Relaxed structures: Li4GeSiS6

One point defect at a time was put into Li4GeSiS6: Li vacancy (site 1 of 2); S vacancy (site 3 of 4). The perfect cell has 36 atoms. Its lattice was held, and the atoms relaxed.

A neutral Li vacancy (site 1 of 2) in Li4GeSiS6 (Cm), 36-atom cell, spin-polarized, relaxed in PBE (GPAW):
35
Lattice="-6.8194 0 -6.0927 -3.4366 -5.886 6.1231 -3.4366 5.886 6.1231" pbc="T T T"
Si -7.956 0.008 -3.038
S -5.875 0.049 -2.302
Li -9.2 -1.949 -0.048
Ge -5.717 0 0.047
Li -9.226 1.954 -0.033
S -4.597 -1.815 0.461
S -8.092 -4.013 0.609
S -4.738 1.876 0.646
S -8.121 4.043 0.648
S -1.039 -0.064 0.836
S -7.887 -0.014 0.864
Li -4.397 -1.979 2.888
Li -11.343 2.001 2.931
Li -7.892 -3.903 3.018
Li -11.33 -1.971 3.045
Si -7.993 -0.029 3.096
Li -4.483 1.912 3.096
Li -7.96 3.93 3.108
S -8.975 1.744 3.637
S -2.112 1.777 3.637
S -5.537 4.126 3.575
S -5.51 -4.089 3.652
S -8.964 -1.793 3.671
S -2.085 -1.766 3.654
S -5.901 -0.069 3.788
Li -5.81 -4.005 6.105
Li -9.242 -1.93 6.077
Ge -5.693 -0.025 6.141
Li -9.19 1.974 6.053
Ge -12.581 0.021 6.226
S -4.8 1.902 6.585
S -4.713 -1.889 6.719
S -7.87 -0.01 6.988
Si -7.968 0.035 9.213
S -5.901 0.009 9.947

A neutral S vacancy (site 3 of 4) in Li4GeSiS6 (Cm), 36-atom cell, relaxed in PBE (GPAW):
35
Lattice="-6.8194 0 -6.0927 -3.4366 -5.886 6.1231 -3.4366 5.886 6.1231" pbc="T T T"
Si -7.886 0 -2.667
Ge -6.07 0 -0.481
Li -9.274 -1.997 0.056
Li -9.274 1.997 0.056
S -4.844 -1.765 0.181
S -4.844 1.765 0.181
S -8.076 -4.028 0.752
S -8.017 0 0.843
S -8.076 4.028 0.752
S -0.929 0 1.106
Li -4.469 -1.917 2.713
Li -4.469 1.917 2.713
Li -7.672 -3.718 3.146
Li -11.334 -1.964 3.056
Si -8.003 0 3.053
Li -11.334 1.964 3.056
Li -7.672 3.718 3.146
S -5.351 -4.077 3.671
S -8.968 -1.758 3.657
S -2.128 -1.788 3.734
S -5.895 0 3.744
S -8.968 1.758 3.657
S -2.128 1.788 3.734
S -5.351 4.077 3.671
Li -5.817 -4.036 6.064
Li -9.232 -1.92 6.052
Ge -5.746 0 6.119
Li -9.232 1.92 6.052
Li -5.817 4.036 6.064
Ge -12.526 0 6.325
S -4.812 -1.884 6.73
S -4.812 1.884 6.73
S -7.887 0 6.982
Si -7.885 0 9.224
S -5.827 0 10.028
